Relaxed structures: LaYNi2Ge4

Biaxial strain was applied to LaYNi2Ge4 in the (001) plane. Positive strain is tensile. Indices refer to the conventional cell of the ordered crystal (Amm2). The atoms and the rest of the lattice relaxed, so that the only stress is the imposed one.

LaYNi2Ge4 (Amm2), relaxed in PBEsol (VASP):
{"group": "Amm2", "cell": {"a": 4.163, "b": 4.167, "c": 16.62}, "sites": [["Ge", "2a", 0, 0, 0.3557], ["Ge", "2a", 0, 0, 0.6512], ["Ge", "2b", 0.5, 0, 0.5668], ["Ge", "2b", 0.5, 0, 0.8552], ["La", "2a", 0, 0, 0.9998], ["Ni", "2a", 0, 0, 0.7875], ["Ni", "2b", 0.5, 0, 0.4259], ["Y", "2b", 0.5, 0, 0.2164]]}

LaYNi2Ge4 (Amm2), -0.75% biaxial strain in the (001) plane, relaxed in r2SCAN (VASP):
{"group": "Amm2", "cell": {"a": 4.143, "b": 4.186, "c": 16.873}, "sites": [["Ge", "2a", 0, 0, 0.3553], ["Ge", "2a", 0, 0, 0.6519], ["Ge", "2b", 0.5, 0, 0.5668], ["Ge", "2b", 0.5, 0, 0.8553], ["La", "2a", 0, 0, 0.9997], ["Ni", "2a", 0, 0, 0.787], ["Ni", "2b", 0.5, 0, 0.4263], ["Y", "2b", 0.5, 0, 0.2162]]}

LaYNi2Ge4 (Amm2), -0.75% biaxial strain in the (001) plane, relaxed in PBEsol (VASP):
{"group": "Amm2", "cell": {"a": 4.132, "b": 4.135, "c": 16.743}, "sites": [["Ge", "2a", 0, 0, 0.3556], ["Ge", "2a", 0, 0, 0.6512], ["Ge", "2b", 0.5, 0, 0.5669], ["Ge", "2b", 0.5, 0, 0.8553], ["La", "2a", 0, 0, 0.9998], ["Ni", "2a", 0, 0, 0.7867], ["Ni", "2b", 0.5, 0, 0.4268], ["Y", "2b", 0.5, 0, 0.2161]]}

LaYNi2Ge4 (Amm2), +0.75% biaxial strain in the (001) plane, relaxed in r2SCAN (VASP):
{"group": "Amm2", "cell": {"a": 4.206, "b": 4.249, "c": 16.635}, "sites": [["Ge", "2a", 0, 0, 0.3555], ["Ge", "2a", 0, 0, 0.6518], ["Ge", "2b", 0.5, 0, 0.5665], ["Ge", "2b", 0.5, 0, 0.8551], ["La", "2a", 0, 0, 0.9997], ["Ni", "2a", 0, 0, 0.7886], ["Ni", "2b", 0.5, 0, 0.4244], ["Y", "2b", 0.5, 0, 0.2168]]}

LaYNi2Ge4 (Amm2), +0.75% biaxial strain in the (001) plane, relaxed in PBEsol (VASP):
{"group": "Amm2", "cell": {"a": 4.194, "b": 4.198, "c": 16.5}, "sites": [["Ge", "2a", 0, 0, 0.3558], ["Ge", "2a", 0, 0, 0.6511], ["Ge", "2b", 0.5, 0, 0.5667], ["Ge", "2b", 0.5, 0, 0.8551], ["La", "2a", 0, 0, 0.9998], ["Ni", "2a", 0, 0, 0.7883], ["Ni", "2b", 0.5, 0, 0.425], ["Y", "2b", 0.5, 0, 0.2167]]}

LaYNi2Ge4 (Amm2), +1.5% biaxial strain in the (001) plane, relaxed in r2SCAN (VASP):
{"group": "Amm2", "cell": {"a": 4.237, "b": 4.281, "c": 16.52}, "sites": [["Ge", "2a", 0, 0, 0.3556], ["Ge", "2a", 0, 0, 0.6517], ["Ge", "2b", 0.5, 0, 0.5664], ["Ge", "2b", 0.5, 0, 0.8549], ["La", "2a", 0, 0, 0.9997], ["Ni", "2a", 0, 0, 0.7894], ["Ni", "2b", 0.5, 0, 0.4236], ["Y", "2b", 0.5, 0, 0.2171]]}

LaYNi2Ge4 (Amm2), +1.5% biaxial strain in the (001) plane, relaxed in PBEsol (VASP):
{"group": "Amm2", "cell": {"a": 4.226, "b": 4.229, "c": 16.382}, "sites": [["Ge", "2a", 0, 0, 0.3559], ["Ge", "2a", 0, 0, 0.651], ["Ge", "2b", 0.5, 0, 0.5666], ["Ge", "2b", 0.5, 0, 0.855], ["La", "2a", 0, 0, 0.9998], ["Ni", "2a", 0, 0, 0.7891], ["Ni", "2b", 0.5, 0, 0.4241], ["Y", "2b", 0.5, 0, 0.2169]]}

LaYNi2Ge4 (Amm2), +1.5% biaxial strain in the (001) plane, other dimensions held, relaxed in r2SCAN (VASP):
{"group": "Amm2", "cell": {"a": 4.237, "b": 4.281, "c": 16.755}, "sites": [["Ge", "2a", 0, 0, 0.3556], ["Ge", "2a", 0, 0, 0.6521], ["Ge", "2b", 0.5, 0, 0.5662], ["Ge", "2b", 0.5, 0, 0.855], ["La", "2a", 0, 0, 0.9993], ["Ni", "2a", 0, 0, 0.7888], ["Ni", "2b", 0.5, 0, 0.4241], ["Y", "2b", 0.5, 0, 0.2173]]}

LaYNi2Ge4 (Amm2), +1.5% biaxial strain in the (001) plane, other dimensions held, relaxed in PBEsol (VASP):
{"group": "Amm2", "cell": {"a": 4.226, "b": 4.229, "c": 16.62}, "sites": [["Ge", "2a", 0, 0, 0.3559], ["Ge", "2a", 0, 0, 0.6513], ["Ge", "2b", 0.5, 0, 0.5664], ["Ge", "2b", 0.5, 0, 0.8551], ["La", "2a", 0, 0, 0.9994], ["Ni", "2a", 0, 0, 0.7885], ["Ni", "2b", 0.5, 0, 0.4247], ["Y", "2b", 0.5, 0, 0.2172]]}
